Relaxed structures: Sn3SiGe4

In Sn3SiGe4, one Sn atom in 12 (next to 2 Ge and 2 Sn) was replaced by In or Sb. All runs used one cell of 32 atoms, in which the atoms and the lattice relaxed.

Sn3SiGe4 (Pmm2), relaxed in PBEsol:
{"group": "Pmm2", "cell": {"a": 4.192, "b": 4.236, "c": 12.023}, "sites": [["Ge", "1b", 0, 0.5, 0.3571], ["Ge", "1c", 0.5, 0, 0.1302], ["Ge", "1c", 0.5, 0, 0.6182], ["Ge", "1d", 0.5, 0.5, 0.2432], ["Si", "1a", 0, 0, 0.0211], ["Sn", "1a", 0, 0, 0.4868], ["Sn", "1b", 0, 0.5, 0.8971], ["Sn", "1d", 0.5, 0.5, 0.7464]]}

Sn3SiGe4 (Pmm2), relaxed in HSE06:
{"group": "Pmm2", "cell": {"a": 4.21, "b": 4.236, "c": 12.03}, "sites": [["Ge", "1b", 0, 0.5, 0.3578], ["Ge", "1c", 0.5, 0, 0.1296], ["Ge", "1c", 0.5, 0, 0.6183], ["Ge", "1d", 0.5, 0.5, 0.2437], ["Si", "1a", 0, 0, 0.0202], ["Sn", "1a", 0, 0, 0.4878], ["Sn", "1b", 0, 0.5, 0.8958], ["Sn", "1d", 0.5, 0.5, 0.7469]]}

Sn3SiGe4 (Pmm2), relaxed in HSE12s:
{"group": "Pmm2", "cell": {"a": 4.206, "b": 4.232, "c": 12.019}, "sites": [["Ge", "1b", 0, 0.5, 0.3579], ["Ge", "1c", 0.5, 0, 0.1296], ["Ge", "1c", 0.5, 0, 0.6183], ["Ge", "1d", 0.5, 0.5, 0.2437], ["Si", "1a", 0, 0, 0.0201], ["Sn", "1a", 0, 0, 0.4879], ["Sn", "1b", 0, 0.5, 0.8957], ["Sn", "1d", 0.5, 0.5, 0.7468]]}

In substituting for Sn (next to 2 Ge and 2 Sn) in Sn3SiGe4 (Pmm2), 1 in 12, relaxed in PBEsol:
{"group": "Fmm2", "cell": {"a": 8.506, "b": 16.475, "c": 24.303}, "sites": [["Ge", "4a", 0, 0, 0.2478], ["Ge", "4a", 0, 0, 0.7459], ["Ge", "8b", 0.25, 0.25, 0.1907], ["Ge", "8b", 0.25, 0.25, 0.4346], ["Ge", "8c", 0, 0.1256, 0.8029], ["Ge", "8c", 0, 0.1256, 0.3049], ["Ge", "8c", 0, 0.2495, 0.2462], ["Ge", "8d", 0.2478, 0, 0.191], ["Ge", "8d", 0.2491, 0, 0.434], ["In", "4a", 0, 0, 0.4939], ["Si", "16e", 0.2495, 0.125, 0.1357], ["Sn", "4a", 0, 0, 0.9954], ["Sn", "8c", 0, 0.1188, 0.5756], ["Sn", "8c", 0, 0.1251, 0.0739], ["Sn", "8c", 0, 0.2462, 0.4979], ["Sn", "16e", 0.2471, 0.1246, 0.8677]]}

In substituting for Sn (next to 2 Ge and 2 Sn) in Sn3SiGe4 (Pmm2), 1 in 12, relaxed in r2SCAN:
{"group": "Fmm2", "cell": {"a": 8.505, "b": 16.568, "c": 24.316}, "sites": [["Ge", "4a", 0, 0, 0.2522], ["Ge", "4a", 0, 0, 0.7536], ["Ge", "8b", 0.25, 0.25, 0.0657], ["Ge", "8b", 0.25, 0.25, 0.3094], ["Ge", "8c", 0, 0.1255, 0.1953], ["Ge", "8c", 0, 0.1256, 0.6968], ["Ge", "8c", 0, 0.2497, 0.2535], ["Ge", "8d", 0.2484, 0, 0.3092], ["Ge", "8d", 0.2488, 0, 0.066], ["In", "4a", 0, 0, 0.0054], ["Si", "16e", 0.2498, 0.1252, 0.3643], ["Sn", "4a", 0, 0, 0.5046], ["Sn", "8c", 0, 0.1199, 0.925], ["Sn", "8c", 0, 0.1249, 0.4264], ["Sn", "8c", 0, 0.247, 0.0021], ["Sn", "16e", 0.2476, 0.1244, 0.632]]}

In substituting for Sn (next to 2 Ge and 2 Sn) in Sn3SiGe4 (Pmm2), 1 in 12, relaxed in HSE06:
{"group": "Fmm2", "cell": {"a": 8.506, "b": 16.567, "c": 24.319}, "sites": [["Ge", "4a", 0, 0, 0.2522], ["Ge", "4a", 0, 0, 0.7537], ["Ge", "8b", 0.25, 0.25, 0.0656], ["Ge", "8b", 0.25, 0.25, 0.3095], ["Ge", "8c", 0, 0.1255, 0.1951], ["Ge", "8c", 0, 0.1256, 0.6967], ["Ge", "8c", 0, 0.2497, 0.2535], ["Ge", "8d", 0.2483, 0, 0.3093], ["Ge", "8d", 0.2491, 0, 0.0659], ["In", "4a", 0, 0, 0.0055], ["Si", "16e", 0.2496, 0.1252, 0.3646], ["Sn", "4a", 0, 0, 0.5045], ["Sn", "8c", 0, 0.1199, 0.9249], ["Sn", "8c", 0, 0.125, 0.4265], ["Sn", "8c", 0, 0.2468, 0.0021], ["Sn", "16e", 0.2475, 0.1244, 0.6319]]}

Sb substituting for Sn (next to 2 Ge and 2 Sn) in Sn3SiGe4 (Pmm2), 1 in 12, relaxed in PBEsol:
{"group": "Fmm2", "cell": {"a": 8.493, "b": 16.879, "c": 23.961}, "sites": [["Ge", "4a", 0, 0, 0.2536], ["Ge", "4a", 0, 0, 0.7533], ["Ge", "8b", 0.25, 0.25, 0.0665], ["Ge", "8b", 0.25, 0.25, 0.31], ["Ge", "8c", 0, 0.1247, 0.6968], ["Ge", "8c", 0, 0.1249, 0.1974], ["Ge", "8c", 0, 0.25, 0.7536], ["Ge", "8d", 0.245, 0, 0.5668], ["Ge", "8d", 0.2498, 0, 0.8097], ["Sb", "4a", 0, 0, 0.0014], ["Si", "16e", 0.2487, 0.1246, 0.3636], ["Sn", "4a", 0, 0, 0.4993], ["Sn", "8c", 0, 0.1267, 0.4261], ["Sn", "8c", 0, 0.1274, 0.9254], ["Sn", "8c", 0, 0.2498, 0.0024], ["Sn", "16e", 0.2491, 0.1256, 0.1321]]}

Sb substituting for Sn (next to 2 Ge and 2 Sn) in Sn3SiGe4 (Pmm2), 1 in 12, relaxed in r2SCAN:
{"group": "Fmm2", "cell": {"a": 8.506, "b": 16.918, "c": 24.047}, "sites": [["Ge", "4a", 0, 0, 0.2467], ["Ge", "4a", 0, 0, 0.7469], ["Ge", "8b", 0.25, 0.25, 0.19], ["Ge", "8b", 0.25, 0.25, 0.4336], ["Ge", "8c", 0, 0.1247, 0.8032], ["Ge", "8c", 0, 0.125, 0.3028], ["Ge", "8c", 0, 0.25, 0.2465], ["Ge", "8d", 0.2451, 0, 0.933], ["Ge", "8d", 0.2499, 0, 0.6903], ["Sb", "4a", 0, 0, 0.4984], ["Si", "16e", 0.2487, 0.1245, 0.1363], ["Sn", "4a", 0, 0, 0.0004], ["Sn", "8c", 0, 0.1264, 0.0737], ["Sn", "8c", 0, 0.1273, 0.5745], ["Sn", "8c", 0, 0.2498, 0.4977], ["Sn", "16e", 0.2493, 0.1257, 0.368]]}

Sb substituting for Sn (next to 2 Ge and 2 Sn) in Sn3SiGe4 (Pmm2), 1 in 12, relaxed in HSE06:
{"group": "Fmm2", "cell": {"a": 8.506, "b": 16.914, "c": 24.048}, "sites": [["Ge", "4a", 0, 0, 0.2467], ["Ge", "4a", 0, 0, 0.7469], ["Ge", "8b", 0.25, 0.25, 0.1898], ["Ge", "8b", 0.25, 0.25, 0.4337], ["Ge", "8c", 0, 0.1248, 0.8035], ["Ge", "8c", 0, 0.1249, 0.3031], ["Ge", "8c", 0, 0.2499, 0.2465], ["Ge", "8d", 0.2451, 0, 0.9332], ["Ge", "8d", 0.2499, 0, 0.6902], ["Sb", "4a", 0, 0, 0.4985], ["Si", "16e", 0.2487, 0.1245, 0.1359], ["Sn", "4a", 0, 0, 0.0005], ["Sn", "8c", 0, 0.1265, 0.0735], ["Sn", "8c", 0, 0.1271, 0.5742], ["Sn", "8c", 0, 0.2497, 0.4978], ["Sn", "16e", 0.2493, 0.1256, 0.3682]]}

Sb substituting for Sn (next to 2 Ge and 2 Sn) in Sn3SiGe4 (Pmm2), 1 in 12, relaxed in HSE12s:
{"group": "Fmm2", "cell": {"a": 8.501, "b": 16.893, "c": 24.003}, "sites": [["Ge", "4a", 0, 0, 0.2467], ["Ge", "4a", 0, 0, 0.7469], ["Ge", "8b", 0.25, 0.25, 0.1898], ["Ge", "8b", 0.25, 0.25, 0.4338], ["Ge", "8c", 0, 0.1248, 0.8035], ["Ge", "8c", 0, 0.1249, 0.3031], ["Ge", "8c", 0, 0.25, 0.2465], ["Ge", "8d", 0.2452, 0, 0.9333], ["Ge", "8d", 0.2499, 0, 0.6902], ["Sb", "4a", 0, 0, 0.4985], ["Si", "16e", 0.2488, 0.1245, 0.1359], ["Sn", "4a", 0, 0, 0.0005], ["Sn", "8c", 0, 0.1264, 0.0735], ["Sn", "8c", 0, 0.127, 0.5742], ["Sn", "8c", 0, 0.2497, 0.4978], ["Sn", "16e", 0.2493, 0.1256, 0.3682]]}
